Relaxed structures: CoS2

In CoS2, the spins of the Co atoms were started parallel, alternating in sign from one plane of Co to the next, or absent. The atoms, the lattice and the sizes of the moments relaxed in each state.

CoS2 (Pa-3), spins ferromagnetic, relaxed in PBEsol (VASP) (doubtful):
{"group": "Pa-3", "cell": {"a": 5.397}, "sites": [["Co", "4a", 0, 0, 0], ["S", "8c", 0.1167, 0.6167, 0.8833]]}

CoS2 (started in Pa-3), spins alternating (001) planes, relaxed in PBEsol (VASP):
{"group": "Pbca", "cell": {"a": 5.381, "b": 5.382, "c": 5.384}, "sites": [["Co", "4a", 0, 0, 0], ["S", "8c", 0.1195, 0.1195, 0.3806]]}

CoS2 (Pa-3), no spin, relaxed in PBEsol (VASP) (doubtful):
{"group": "Pa-3", "cell": {"a": 5.382}, "sites": [["Co", "4a", 0, 0, 0], ["S", "8c", 0.1195, 0.6195, 0.8805]]}
